Relaxed structures: NbZrSTe3

In NbZrSTe3, every Nb atom was replaced by Ta or W. Each began in the structure of NbZrSTe3, and the atoms and the lattice relaxed within its symmetry.

NbZrSTe3 (P3m1), relaxed in LDA (GPAW):
{"group": "P3m1", "cell": {"a": 3.602, "c": 12.773}, "sites": [["Nb", "1b", "1/3", "2/3", 0.4783], ["S", "1a", 0, 0, 0.373], ["Te", "1a", 0, 0, 0.8582], ["Te", "1c", "2/3", "1/3", 0.1587], ["Te", "1c", "2/3", "1/3", 0.624], ["Zr", "1b", "1/3", "2/3", 0.0078]]}

NbZrSTe3 (P3m1), relaxed in vdW-DF3-opt2 (Quantum ESPRESSO):
{"group": "P3m1", "cell": {"a": 3.693, "c": 13.147}, "sites": [["Nb", "1b", "1/3", "2/3", 0.4776], ["S", "1a", 0, 0, 0.376], ["Te", "1a", 0, 0, 0.8622], ["Te", "1c", "2/3", "1/3", 0.1552], ["Te", "1c", "2/3", "1/3", 0.6206], ["Zr", "1b", "1/3", "2/3", 0.0084]]}

NbZrSTe3 (P3m1), relaxed in rev-vdW-DF2 (CP2K):
{"group": "P3m1", "cell": {"a": 3.748, "c": 13.299}, "sites": [["Nb", "1b", "1/3", "2/3", 0.4761], ["S", "1a", 0, 0, 0.3762], ["Te", "1a", 0, 0, 0.8663], ["Te", "1c", "2/3", "1/3", 0.1543], ["Te", "1c", "2/3", "1/3", 0.6168], ["Zr", "1b", "1/3", "2/3", 0.0102]]}

TaZrSTe3 (P3m1), relaxed in rVV10 (our DFT code):
{"group": "P3m1", "cell": {"a": 3.775, "c": 13.305}, "sites": [["S", "1a", 0, 0, 0.3796], ["Ta", "1b", "1/3", "2/3", 0.4782], ["Te", "1a", 0, 0, 0.8639], ["Te", "1c", "2/3", "1/3", 0.1524], ["Te", "1c", "2/3", "1/3", 0.6179], ["Zr", "1b", "1/3", "2/3", 0.0081]]}

TaZrSTe3 (P3m1), relaxed in vdW-DF3-opt2 (Quantum ESPRESSO):
{"group": "P3m1", "cell": {"a": 3.701, "c": 13.153}, "sites": [["S", "1a", 0, 0, 0.3781], ["Ta", "1b", "1/3", "2/3", 0.4788], ["Te", "1a", 0, 0, 0.8619], ["Te", "1c", "2/3", "1/3", 0.1538], ["Te", "1c", "2/3", "1/3", 0.6197], ["Zr", "1b", "1/3", "2/3", 0.0076]]}

TaZrSTe3 (P3m1), relaxed in rev-vdW-DF2 (CP2K):
{"group": "P3m1", "cell": {"a": 3.745, "c": 13.32}, "sites": [["S", "1a", 0, 0, 0.3788], ["Ta", "1b", "1/3", "2/3", 0.4768], ["Te", "1a", 0, 0, 0.866], ["Te", "1c", "2/3", "1/3", 0.1535], ["Te", "1c", "2/3", "1/3", 0.6152], ["Zr", "1b", "1/3", "2/3", 0.0097]]}

WZrSTe3 (P3m1), unstable to distortion according to a learned potential, relaxed in r2SCAN+rVV10 (our DFT code):
{"group": "P3m1", "cell": {"a": 3.676, "c": 13.215}, "sites": [["S", "1a", 0, 0, 0.3829], ["Te", "1a", 0, 0, 0.8648], ["Te", "1c", "2/3", "1/3", 0.1551], ["Te", "1c", "2/3", "1/3", 0.6118], ["W", "1b", "1/3", "2/3", 0.4754], ["Zr", "1b", "1/3", "2/3", 0.0099]]}

WZrSTe3 (P3m1), unstable to distortion according to a learned potential, relaxed in rVV10 (our DFT code):
{"group": "P3m1", "cell": {"a": 3.723, "c": 13.254}, "sites": [["S", "1a", 0, 0, 0.3818], ["Te", "1a", 0, 0, 0.8629], ["Te", "1c", "2/3", "1/3", 0.1565], ["Te", "1c", "2/3", "1/3", 0.6141], ["W", "1b", "1/3", "2/3", 0.4752], ["Zr", "1b", "1/3", "2/3", 0.0096]]}

WZrSTe3 (P3m1), unstable to distortion according to a learned potential, relaxed in LDA (GPAW):
{"group": "P3m1", "cell": {"a": 3.556, "c": 12.782}, "sites": [["S", "1a", 0, 0, 0.3764], ["Te", "1a", 0, 0, 0.858], ["Te", "1c", "2/3", "1/3", 0.1617], ["Te", "1c", "2/3", "1/3", 0.6183], ["W", "1b", "1/3", "2/3", 0.476], ["Zr", "1b", "1/3", "2/3", 0.0095]]}

WZrSTe3 (P3m1), unstable to distortion according to a learned potential, relaxed in vdW-DF3-opt2 (Quantum ESPRESSO):
{"group": "P3m1", "cell": {"a": 3.652, "c": 13.066}, "sites": [["S", "1a", 0, 0, 0.3797], ["Te", "1a", 0, 0, 0.8609], ["Te", "1c", "2/3", "1/3", 0.1582], ["Te", "1c", "2/3", "1/3", 0.6161], ["W", "1b", "1/3", "2/3", 0.4757], ["Zr", "1b", "1/3", "2/3", 0.0093]]}

WZrSTe3 (P3m1), unstable to distortion according to a learned potential, relaxed in rev-vdW-DF2 (CP2K):
{"group": "P3m1", "cell": {"a": 3.702, "c": 13.241}, "sites": [["S", "1a", 0, 0, 0.3814], ["Te", "1a", 0, 0, 0.865], ["Te", "1c", "2/3", "1/3", 0.1573], ["Te", "1c", "2/3", "1/3", 0.6116], ["W", "1b", "1/3", "2/3", 0.4738], ["Zr", "1b", "1/3", "2/3", 0.011]]}
